Relaxed structures: ScAlN2

Biaxial strain was applied to ScAlN2 in the (11-20) plane. Positive strain is tensile. Indices refer to the conventional cell of the ordered crystal (R-3m). On the cubic axes of the simpler crystal in which Sc and Al aren't told apart, (11-20) is of the type {110}. The atoms and the rest of the lattice relaxed, so that the only stress is the imposed one.

ScAlN2 (R-3m), relaxed in PW91 (Quantum ESPRESSO):
{"group": "R-3m", "cell": {"a": 3.055, "c": 14.805}, "sites": [["Al", "3a", 0, 0, 0], ["N", "6c", 0, 0, 0.2564], ["Sc", "3b", 0, 0, 0.5]]}

ScAlN2 (R-3m), -1% biaxial strain in the (11-20) plane, relaxed in PBE (VASP):
{"group": "C2/m", "cell": {"a": 5.243, "b": 3.072, "c": 5.195, "beta": 109.66}, "sites": [["Al", "2a", 0, 0, 0], ["N", "4i", 0.2445, 0.5, 0.2299], ["Sc", "2d", 0, 0.5, 0.5]]}

ScAlN2 (R-3m), -1% biaxial strain in the (11-20) plane, relaxed in vdW-DF-cx (SIESTA):
{"group": "C2/m", "cell": {"a": 5.227, "b": 3.062, "c": 5.17, "beta": 109.69}, "sites": [["Al", "2a", 0, 0, 0], ["N", "4i", 0.245, 0.5, 0.2319], ["Sc", "2d", 0, 0.5, 0.5]]}

ScAlN2 (R-3m), +1% biaxial strain in the (11-20) plane, relaxed in PBE (VASP):
{"group": "C2/m", "cell": {"a": 5.349, "b": 3.044, "c": 5.3, "beta": 109.66}, "sites": [["Al", "2a", 0, 0, 0], ["N", "4i", 0.2422, 0.5, 0.2302], ["Sc", "2d", 0, 0.5, 0.5]]}

ScAlN2 (R-3m), +1% biaxial strain in the (11-20) plane, relaxed in vdW-DF-cx (SIESTA):
{"group": "C2/m", "cell": {"a": 5.333, "b": 3.036, "c": 5.275, "beta": 109.69}, "sites": [["Al", "2a", 0, 0, 0], ["N", "4i", 0.2431, 0.5, 0.2323], ["Sc", "2d", 0, 0.5, 0.5]]}

ScAlN2 (R-3m), +2% biaxial strain in the (11-20) plane, relaxed in PBE (VASP):
{"group": "C2/m", "cell": {"a": 5.402, "b": 3.031, "c": 5.352, "beta": 109.66}, "sites": [["Al", "2a", 0, 0, 0], ["N", "4i", 0.2409, 0.5, 0.2304], ["Sc", "2d", 0, 0.5, 0.5]]}

ScAlN2 (R-3m), +2% biaxial strain in the (11-20) plane, relaxed in PW91 (Quantum ESPRESSO):
{"group": "C2/m", "cell": {"a": 5.398, "b": 3.029, "c": 5.346, "beta": 109.67}, "sites": [["Al", "2a", 0, 0, 0], ["N", "4i", 0.2412, 0.5, 0.2312], ["Sc", "2d", 0, 0.5, 0.5]]}

ScAlN2 (R-3m), +2% biaxial strain in the (11-20) plane, relaxed in vdW-DF-cx (SIESTA):
{"group": "C2/m", "cell": {"a": 5.386, "b": 3.024, "c": 5.327, "beta": 109.69}, "sites": [["Al", "2a", 0, 0, 0], ["N", "4i", 0.242, 0.5, 0.2325], ["Sc", "2d", 0, 0.5, 0.5]]}

ScAlN2 (R-3m), +2% biaxial strain in the (11-20) plane, other dimensions held, relaxed in PBE (VASP):
{"group": "C2/m", "cell": {"a": 5.402, "b": 3.057, "c": 5.352, "beta": 109.66}, "sites": [["Al", "2a", 0, 0, 0], ["N", "4i", 0.2417, 0.5, 0.2306], ["Sc", "2d", 0, 0.5, 0.5]]}

ScAlN2 (R-3m), +2% biaxial strain in the (11-20) plane, other dimensions held, relaxed in vdW-DF-cx (SIESTA):
{"group": "C2/m", "cell": {"a": 5.386, "b": 3.048, "c": 5.327, "beta": 109.69}, "sites": [["Al", "2a", 0, 0, 0], ["N", "4i", 0.2427, 0.5, 0.2327], ["Sc", "2d", 0, 0.5, 0.5]]}
